Cubic Sr2Sn from first principles

The starting structure is a calculated one from the Alexandria database (agm002189348).

How was it computed?
VASP relaxed the cell in r2SCAN, with PBE PAW potentials (Sr_sv, Sn_d), a 450 eV cutoff, Gaussian smearing of 0.02 eV. That geometry also served for the hybrid HSE06 (VASP).

Computing times, on virtual CPUs of a shared Intel Xeon server
Method | k-points | One run
r2SCAN (VASP) | 7×7×7 | not given
GLLB-SC (GPAW) | 7×7×7 | 58 s on 2 CPUs
r2SCANh (VASP) | 4×4×4 | not given
HSE06 (VASP) | 4×4×4 | not given
One run is the wall time to compute the 3-atom cell from scratch, at fixed geometry with those k-points, plus any analysis of its bands, orbitals and charges, which differs between methods.

A mobility here is the drift mobility that phonons alone allow, with no impurities, defects or alloy disorder; a Hall mobility can be 0.6 to 2 times that. It is from the Boltzmann equation at the r2SCAN geometry, with bands fitted to a separate HSE06 run and spin–orbit coupling added. The phonons and couplings are PBEsol's, as the program for them takes no meta-GGA. The phonons are adjusted to match the speeds of sound and zone-centre vibrations of r2SCAN (VASP), and PBEsol's permittivity is lowered by a rule tuned to measured ones. In tests with r2SCAN the mobility was 0.7 to 1.2 times the highest measured one for the purest crystals (Si, Ge, GaAs and InP). Across 33 crystals this ratio was typically 1.3, as it was with PBEsol, and between 0.8 and 5 in four cases out of five. A change of under about 10% can be numerical. For holes, two kinds of valley lie so close in energy that HSE06's usual error could change the mobility greatly.

Where are the atoms?
The crystal is cubic (Fm-3m). Its primitive cell in fractional coordinates:
a, b, c = 5.665, 5.665, 5.665 Å; α, β, γ = 60°, 60°, 60°
Sr 0.25 0.25 0.25
Sr 0.75 0.75 0.75
Sn 0 0 0

What does the calculation predict?
Property | Method and value
Band gap (eV) | r2SCAN gives 0.71, HSE06 gives 0.92
Formation energy (eV/atom) | r2SCAN gives −0.743
Volume per atom (Å³) | r2SCAN gives 42.84
Electron mobility at 300 K (mean over directions), in cm²/(V s) | r2SCAN gives 70.2

In r2SCAN the gap is direct; the valence edge is mainly Sn p; the conduction edge is mainly Sr d and Sr p. AK13 in the program VASP disagrees on the band gap, giving 1.56 eV. GLLB-SC in the program GPAW disagrees on the band gap, giving 1.41 eV.

What has been measured?
A sample of this composition has been made, with a cell that fits Pnma (quoted by Du et al., 2016).

What is known of its stability?
At 0 K, r2SCAN finds no imaginary vibration at the zone centre.